Relaxed structures: Rh2PtIn

In Rh2PtIn, one In atom in 8 was replaced by Zn or Cd. All runs used one cell of 32 atoms, in which the atoms and the lattice relaxed.

Rh2PtIn (P4/mmm), relaxed in r2SCAN+D3(BJ)-ATM+SOC:
{"group": "P4/mmm", "cell": {"a": 4.023, "c": 3.787}, "sites": [["In", "1c", 0.5, 0.5, 0], ["Pt", "1a", 0, 0, 0], ["Rh", "2e", 0, 0.5, 0.5]]}

Rh2PtIn (P4/mmm), relaxed in HSEsol:
{"group": "P4/mmm", "cell": {"a": 3.98, "c": 3.764}, "sites": [["In", "1c", 0.5, 0.5, 0], ["Pt", "1a", 0, 0, 0], ["Rh", "2e", 0, 0.5, 0.5]]}

Rh2PtIn (P4/mmm), relaxed in HSE06:
{"group": "P4/mmm", "cell": {"a": 4.013, "c": 3.798}, "sites": [["In", "1c", 0.5, 0.5, 0], ["Pt", "1a", 0, 0, 0], ["Rh", "2e", 0, 0.5, 0.5]]}

Zn substituting for In in Rh2PtIn (P4/mmm), 1 in 8, relaxed in r2SCAN:
{"group": "I4/mmm", "cell": {"a": 8.021, "c": 15.196}, "sites": [["In", "2b", 0, 0, 0.5], ["In", "4c", 0, 0.5, 0], ["In", "4d", 0, 0.5, 0.25], ["In", "4e", 0, 0, 0.2514], ["Pt", "8f", 0.25, 0.25, 0.25], ["Pt", "8h", 0.2456, 0.2456, 0], ["Rh", "16n", 0, 0.2449, 0.1233], ["Rh", "16n", 0, 0.251, 0.3759], ["Zn", "2a", 0, 0, 0]]}

Zn substituting for In in Rh2PtIn (P4/mmm), 1 in 8, relaxed in PBEsol:
{"group": "I4/mmm", "cell": {"a": 7.985, "c": 15.091}, "sites": [["In", "2a", 0, 0, 0], ["In", "4c", 0, 0.5, 0], ["In", "4d", 0, 0.5, 0.25], ["In", "4e", 0, 0, 0.2486], ["Pt", "8f", 0.25, 0.25, 0.25], ["Pt", "8h", 0.2456, 0.2456, 0.5], ["Rh", "16n", 0, 0.2448, 0.3767], ["Rh", "16n", 0, 0.251, 0.124], ["Zn", "2b", 0, 0, 0.5]]}

Zn substituting for In in Rh2PtIn (P4/mmm), 1 in 8, relaxed in r2SCAN+D3(BJ)-ATM+SOC:
{"group": "I4/mmm", "cell": {"a": 8.015, "c": 15.101}, "sites": [["In", "2a", 0, 0, 0], ["In", "4c", 0, 0.5, 0], ["In", "4d", 0, 0.5, 0.25], ["In", "4e", 0, 0, 0.2486], ["Pt", "8f", 0.25, 0.25, 0.25], ["Pt", "8h", 0.2457, 0.2457, 0.5], ["Rh", "16n", 0, 0.245, 0.3767], ["Rh", "16n", 0, 0.2511, 0.124], ["Zn", "2b", 0, 0, 0.5]]}

Zn substituting for In in Rh2PtIn (P4/mmm), 1 in 8, relaxed in HSEsol:
{"group": "I4/mmm", "cell": {"a": 7.938, "c": 14.98}, "sites": [["In", "2a", 0, 0, 0], ["In", "4c", 0, 0.5, 0], ["In", "4d", 0, 0.5, 0.25], ["In", "4e", 0, 0, 0.2487], ["Pt", "8f", 0.25, 0.25, 0.25], ["Pt", "8h", 0.2459, 0.2459, 0.5], ["Rh", "16n", 0, 0.2454, 0.3765], ["Rh", "16n", 0, 0.2509, 0.1241], ["Zn", "2b", 0, 0, 0.5]]}

Zn substituting for In in Rh2PtIn (P4/mmm), 1 in 8, relaxed in HSE06:
{"group": "I4/mmm", "cell": {"a": 8.008, "c": 15.106}, "sites": [["In", "2a", 0, 0, 0], ["In", "4c", 0, 0.5, 0], ["In", "4d", 0, 0.5, 0.25], ["In", "4e", 0, 0, 0.2487], ["Pt", "8f", 0.25, 0.25, 0.25], ["Pt", "8h", 0.2459, 0.2459, 0.5], ["Rh", "16n", 0, 0.2454, 0.3765], ["Rh", "16n", 0, 0.251, 0.1241], ["Zn", "2b", 0, 0, 0.5]]}

Cd substituting for In in Rh2PtIn (P4/mmm), 1 in 8, relaxed in r2SCAN:
{"group": "I4/mmm", "cell": {"a": 8.052, "c": 15.23}, "sites": [["Cd", "2a", 0, 0, 0], ["In", "2b", 0, 0, 0.5], ["In", "4c", 0, 0.5, 0], ["In", "4d", 0, 0.5, 0.25], ["In", "4e", 0, 0, 0.2495], ["Pt", "8f", 0.25, 0.25, 0.25], ["Pt", "8h", 0.25, 0.25, 0.5], ["Rh", "16n", 0, 0.2499, 0.375], ["Rh", "16n", 0, 0.251, 0.1253]]}

Cd substituting for In in Rh2PtIn (P4/mmm), 1 in 8, relaxed in PBEsol:
{"group": "I4/mmm", "cell": {"a": 8.015, "c": 15.118}, "sites": [["Cd", "2b", 0, 0, 0.5], ["In", "2a", 0, 0, 0], ["In", "4c", 0, 0.5, 0], ["In", "4d", 0, 0.5, 0.25], ["In", "4e", 0, 0, 0.2504], ["Pt", "8f", 0.25, 0.25, 0.25], ["Pt", "8h", 0.2497, 0.2497, 0.5], ["Rh", "16n", 0, 0.2499, 0.1249], ["Rh", "16n", 0, 0.2506, 0.3748]]}

Cd substituting for In in Rh2PtIn (P4/mmm), 1 in 8, relaxed in r2SCAN+D3(BJ)-ATM+SOC:
{"group": "I4/mmm", "cell": {"a": 8.046, "c": 15.134}, "sites": [["Cd", "2b", 0, 0, 0.5], ["In", "2a", 0, 0, 0], ["In", "4c", 0, 0.5, 0], ["In", "4d", 0, 0.5, 0.25], ["In", "4e", 0, 0, 0.2505], ["Pt", "8f", 0.25, 0.25, 0.25], ["Pt", "8h", 0.2499, 0.2499, 0.5], ["Rh", "16n", 0, 0.2499, 0.125], ["Rh", "16n", 0, 0.2509, 0.3747]]}

Cd substituting for In in Rh2PtIn (P4/mmm), 1 in 8, relaxed in HSEsol:
{"group": "I4/mmm", "cell": {"a": 7.966, "c": 15.016}, "sites": [["Cd", "2b", 0, 0, 0.5], ["In", "2a", 0, 0, 0], ["In", "4c", 0, 0.5, 0], ["In", "4d", 0, 0.5, 0.25], ["In", "4e", 0, 0, 0.2505], ["Pt", "8f", 0.25, 0.25, 0.25], ["Pt", "8h", 0.25, 0.25, 0.5], ["Rh", "16n", 0, 0.25, 0.125], ["Rh", "16n", 0, 0.251, 0.3747]]}

Cd substituting for In in Rh2PtIn (P4/mmm), 1 in 8, relaxed in HSE06:
{"group": "I4/mmm", "cell": {"a": 8.036, "c": 15.146}, "sites": [["Cd", "2a", 0, 0, 0], ["In", "2b", 0, 0, 0.5], ["In", "4c", 0, 0.5, 0], ["In", "4d", 0, 0.5, 0.25], ["In", "4e", 0, 0, 0.2494], ["Pt", "8f", 0.25, 0.25, 0.25], ["Pt", "8h", 0.2499, 0.2499, 0.5], ["Rh", "16n", 0, 0.25, 0.375], ["Rh", "16n", 0, 0.2513, 0.1254]]}
